Relaxed structures: ZnAl2Se4

Biaxial strain was applied to ZnAl2Se4 in the (110) plane. Positive strain is tensile. Indices refer to the conventional cell of the ordered crystal (I-42m). The atoms and the rest of the lattice relaxed, so that the only stress is the imposed one.

ZnAl2Se4 (I-42m), relaxed in HSE06 (our DFT code):
{"group": "I-42m", "cell": {"a": 5.452, "c": 11.386}, "sites": [["Al", "4d", 0, 0.5, 0.25], ["Se", "8i", 0.2365, 0.2365, 0.3767], ["Zn", "2a", 0, 0, 0]]}

ZnAl2Se4 (I-42m), relaxed in PBEsol+U (VASP):
{"group": "I-42m", "cell": {"a": 5.411, "c": 11.15}, "sites": [["Al", "4d", 0, 0.5, 0.25], ["Se", "8i", 0.2332, 0.2332, 0.6186], ["Zn", "2a", 0, 0, 0]]}

ZnAl2Se4 (I-42m), relaxed in HISS (our DFT code):
{"group": "I-42m", "cell": {"a": 5.431, "c": 11.3}, "sites": [["Al", "4d", 0, 0.5, 0.25], ["Se", "8i", 0.2372, 0.2372, 0.3767], ["Zn", "2a", 0, 0, 0]]}

ZnAl2Se4 (I-42m), -2% biaxial strain in the (110) plane, relaxed in HSE06 (our DFT code):
{"group": "Fmm2", "cell": {"a": 7.557, "b": 7.772, "c": 11.159}, "sites": [["Al", "8b", 0.25, 0.25, 0.251], ["Se", "8c", 0, 0.2338, 0.6203], ["Se", "8d", 0.2329, 0, 0.3777], ["Zn", "4a", 0, 0, 0.0021]]}

ZnAl2Se4 (I-42m), -2% biaxial strain in the (110) plane, relaxed in PBEsol (our DFT code):
{"group": "Fmm2", "cell": {"a": 7.502, "b": 7.723, "c": 10.949}, "sites": [["Al", "8b", 0.25, 0.25, 0.249], ["Se", "8c", 0, 0.2296, 0.3839], ["Se", "8d", 0.2285, 0, 0.6183], ["Zn", "4a", 0, 0, 0.9977]]}

ZnAl2Se4 (I-42m), -2% biaxial strain in the (110) plane, relaxed in r2SCAN (our DFT code):
{"group": "Fmm2", "cell": {"a": 7.557, "b": 7.777, "c": 11.081}, "sites": [["Al", "8b", 0.25, 0.25, 0.249], ["Se", "8c", 0, 0.2345, 0.3805], ["Se", "8d", 0.2336, 0, 0.6216], ["Zn", "4a", 0, 0, 0.9979]]}

ZnAl2Se4 (I-42m), -2% biaxial strain in the (110) plane, relaxed in PBEsol+U (VASP):
{"group": "Fmm2", "cell": {"a": 7.499, "b": 7.722, "c": 10.927}, "sites": [["Al", "8b", 0.25, 0.25, 0.251], ["Se", "8c", 0, 0.231, 0.6156], ["Se", "8d", 0.2298, 0, 0.3822], ["Zn", "4a", 0, 0, 0.0022]]}

ZnAl2Se4 (I-42m), -2% biaxial strain in the (110) plane, relaxed in HISS (our DFT code):
{"group": "Fmm2", "cell": {"a": 7.527, "b": 7.743, "c": 11.075}, "sites": [["Al", "8b", 0.25, 0.25, 0.249], ["Se", "8c", 0, 0.2346, 0.3797], ["Se", "8d", 0.2338, 0, 0.6224], ["Zn", "4a", 0, 0, 0.9979]]}

ZnAl2Se4 (I-42m), -1% biaxial strain in the (110) plane, relaxed in HSE06 (our DFT code):
{"group": "Fmm2", "cell": {"a": 7.634, "b": 7.74, "c": 11.272}, "sites": [["Al", "8b", 0.25, 0.25, 0.2495], ["Se", "8c", 0, 0.2351, 0.3782], ["Se", "8d", 0.2346, 0, 0.6228], ["Zn", "4a", 0, 0, 0.999]]}

ZnAl2Se4 (I-42m), -1% biaxial strain in the (110) plane, relaxed in PBEsol (our DFT code):
{"group": "Fmm2", "cell": {"a": 7.578, "b": 7.687, "c": 11.061}, "sites": [["Al", "8b", 0.25, 0.25, 0.2495], ["Se", "8c", 0, 0.2307, 0.3824], ["Se", "8d", 0.2301, 0, 0.6187], ["Zn", "4a", 0, 0, 0.999]]}

ZnAl2Se4 (I-42m), -1% biaxial strain in the (110) plane, relaxed in r2SCAN (our DFT code):
{"group": "Fmm2", "cell": {"a": 7.634, "b": 7.742, "c": 11.194}, "sites": [["Al", "8b", 0.25, 0.25, 0.2495], ["Se", "8c", 0, 0.2357, 0.379], ["Se", "8d", 0.2351, 0, 0.622], ["Zn", "4a", 0, 0, 0.9991]]}

ZnAl2Se4 (I-42m), -1% biaxial strain in the (110) plane, relaxed in PBEsol+U (VASP):
{"group": "Fmm2", "cell": {"a": 7.576, "b": 7.685, "c": 11.039}, "sites": [["Al", "8b", 0.25, 0.25, 0.2495], ["Se", "8c", 0, 0.2321, 0.3828], ["Se", "8d", 0.2314, 0, 0.6182], ["Zn", "4a", 0, 0, 0.999]]}

ZnAl2Se4 (I-42m), -1% biaxial strain in the (110) plane, relaxed in HISS (our DFT code):
{"group": "Fmm2", "cell": {"a": 7.603, "b": 7.71, "c": 11.188}, "sites": [["Al", "8b", 0.25, 0.25, 0.2505], ["Se", "8c", 0, 0.2359, 0.6218], ["Se", "8d", 0.2354, 0, 0.3772], ["Zn", "4a", 0, 0, 0.001]]}

ZnAl2Se4 (I-42m), +1% biaxial strain in the (110) plane, relaxed in HSE06 (our DFT code):
{"group": "Fmm2", "cell": {"a": 7.685, "b": 7.788, "c": 11.5}, "sites": [["Al", "8b", 0.25, 0.25, 0.2504], ["Se", "8c", 0, 0.2385, 0.6239], ["Se", "8d", 0.2379, 0, 0.3752], ["Zn", "4a", 0, 0, 0.0008]]}

ZnAl2Se4 (I-42m), +1% biaxial strain in the (110) plane, relaxed in PBEsol (our DFT code):
{"group": "Fmm2", "cell": {"a": 7.626, "b": 7.731, "c": 11.285}, "sites": [["Al", "8b", 0.25, 0.25, 0.2495], ["Se", "8c", 0, 0.2339, 0.3803], ["Se", "8d", 0.2332, 0, 0.6206], ["Zn", "4a", 0, 0, 0.9991]]}

ZnAl2Se4 (I-42m), +1% biaxial strain in the (110) plane, relaxed in r2SCAN (our DFT code):
{"group": "Fmm2", "cell": {"a": 7.683, "b": 7.788, "c": 11.42}, "sites": [["Al", "8b", 0.25, 0.25, 0.2496], ["Se", "8c", 0, 0.2388, 0.377], ["Se", "8d", 0.2381, 0, 0.6238], ["Zn", "4a", 0, 0, 0.9992]]}

ZnAl2Se4 (I-42m), +1% biaxial strain in the (110) plane, relaxed in PBEsol+U (VASP):
{"group": "Fmm2", "cell": {"a": 7.623, "b": 7.729, "c": 11.262}, "sites": [["Al", "8b", 0.25, 0.25, 0.2495], ["Se", "8c", 0, 0.2352, 0.3808], ["Se", "8d", 0.2345, 0, 0.6201], ["Zn", "4a", 0, 0, 0.9992]]}

ZnAl2Se4 (I-42m), +1% biaxial strain in the (110) plane, relaxed in HISS (our DFT code):
{"group": "Fmm2", "cell": {"a": 7.654, "b": 7.757, "c": 11.414}, "sites": [["Al", "8b", 0.25, 0.25, 0.2504], ["Se", "8c", 0, 0.2392, 0.6239], ["Se", "8d", 0.2386, 0, 0.3752], ["Zn", "4a", 0, 0, 0.0008]]}

ZnAl2Se4 (I-42m), +2% biaxial strain in the (110) plane, relaxed in HSE06 (our DFT code):
{"group": "Fmm2", "cell": {"a": 7.661, "b": 7.865, "c": 11.614}, "sites": [["Al", "8b", 0.25, 0.25, 0.2492], ["Se", "8c", 0, 0.2406, 0.3754], ["Se", "8d", 0.2393, 0, 0.6262], ["Zn", "4a", 0, 0, 0.9986]]}

ZnAl2Se4 (I-42m), +2% biaxial strain in the (110) plane, relaxed in PBEsol (our DFT code):
{"group": "Fmm2", "cell": {"a": 7.601, "b": 7.808, "c": 11.396}, "sites": [["Al", "8b", 0.25, 0.25, 0.2491], ["Se", "8c", 0, 0.2361, 0.3796], ["Se", "8d", 0.2346, 0, 0.622], ["Zn", "4a", 0, 0, 0.9984]]}

ZnAl2Se4 (I-42m), +2% biaxial strain in the (110) plane, relaxed in r2SCAN (our DFT code):
{"group": "Fmm2", "cell": {"a": 7.658, "b": 7.865, "c": 11.533}, "sites": [["Al", "8b", 0.25, 0.25, 0.2491], ["Se", "8c", 0, 0.2408, 0.3764], ["Se", "8d", 0.2394, 0, 0.6252], ["Zn", "4a", 0, 0, 0.9985]]}

ZnAl2Se4 (I-42m), +2% biaxial strain in the (110) plane, relaxed in PBEsol+U (VASP):
{"group": "Fmm2", "cell": {"a": 7.597, "b": 7.805, "c": 11.373}, "sites": [["Al", "8b", 0.25, 0.25, 0.2491], ["Se", "8c", 0, 0.2374, 0.3801], ["Se", "8d", 0.2358, 0, 0.6215], ["Zn", "4a", 0, 0, 0.9985]]}

ZnAl2Se4 (I-42m), +2% biaxial strain in the (110) plane, relaxed in HISS (our DFT code):
{"group": "Fmm2", "cell": {"a": 7.63, "b": 7.834, "c": 11.527}, "sites": [["Al", "8b", 0.25, 0.25, 0.2491], ["Se", "8c", 0, 0.2414, 0.3754], ["Se", "8d", 0.2401, 0, 0.6262], ["Zn", "4a", 0, 0, 0.9985]]}

ZnAl2Se4 (I-42m), +2% biaxial strain in the (110) plane, other dimensions held, relaxed in HSE06 (our DFT code):
{"group": "Fmm2", "cell": {"a": 7.711, "b": 7.865, "c": 11.614}, "sites": [["Al", "8b", 0.25, 0.25, 0.2494], ["Se", "8c", 0, 0.2411, 0.3749], ["Se", "8d", 0.24, 0, 0.6263], ["Zn", "4a", 0, 0, 0.999]]}

ZnAl2Se4 (I-42m), +2% biaxial strain in the (110) plane, other dimensions held, relaxed in PBEsol (our DFT code):
{"group": "Fmm2", "cell": {"a": 7.655, "b": 7.808, "c": 11.396}, "sites": [["Al", "8b", 0.25, 0.25, 0.2493], ["Se", "8c", 0, 0.2367, 0.3791], ["Se", "8d", 0.2354, 0, 0.6221], ["Zn", "4a", 0, 0, 0.9989]]}

ZnAl2Se4 (I-42m), +2% biaxial strain in the (110) plane, other dimensions held, relaxed in r2SCAN (our DFT code):
{"group": "Fmm2", "cell": {"a": 7.711, "b": 7.865, "c": 11.533}, "sites": [["Al", "8b", 0.25, 0.25, 0.2494], ["Se", "8c", 0, 0.2413, 0.3759], ["Se", "8d", 0.2402, 0, 0.6252], ["Zn", "4a", 0, 0, 0.999]]}

ZnAl2Se4 (I-42m), +2% biaxial strain in the (110) plane, other dimensions held, relaxed in PBEsol+U (VASP):
{"group": "Fmm2", "cell": {"a": 7.652, "b": 7.805, "c": 11.373}, "sites": [["Al", "8b", 0.25, 0.25, 0.2493], ["Se", "8c", 0, 0.2379, 0.3796], ["Se", "8d", 0.2367, 0, 0.6216], ["Zn", "4a", 0, 0, 0.9989]]}

ZnAl2Se4 (I-42m), +2% biaxial strain in the (110) plane, other dimensions held, relaxed in HISS (our DFT code):
{"group": "Fmm2", "cell": {"a": 7.68, "b": 7.834, "c": 11.527}, "sites": [["Al", "8b", 0.25, 0.25, 0.2494], ["Se", "8c", 0, 0.2419, 0.3749], ["Se", "8d", 0.2408, 0, 0.6262], ["Zn", "4a", 0, 0, 0.9989]]}
